Relaxed structures: In3GaSe4

In In3GaSe4, every Se atom was replaced by S or Te. Each began in the structure of In3GaSe4, and the atoms and the lattice relaxed within its symmetry.

In3GaS4 (P3m1), held on the lattice of In3GaSe4, relaxed in PBE+D3(BJ) (GPAW):
{"group": "P3m1", "cell": {"a": 3.956, "c": 16.54}, "sites": [["Ga", "1b", "1/3", "2/3", 0.1667], ["In", "1b", "1/3", "2/3", 0.3268], ["In", "1c", "2/3", "1/3", 0.6652], ["In", "1c", "2/3", "1/3", 0.8353], ["S", "1b", "1/3", "2/3", 0.5958], ["S", "1b", "1/3", "2/3", 0.9047], ["S", "1c", "2/3", "1/3", 0.1097], ["S", "1c", "2/3", "1/3", 0.3959]]}
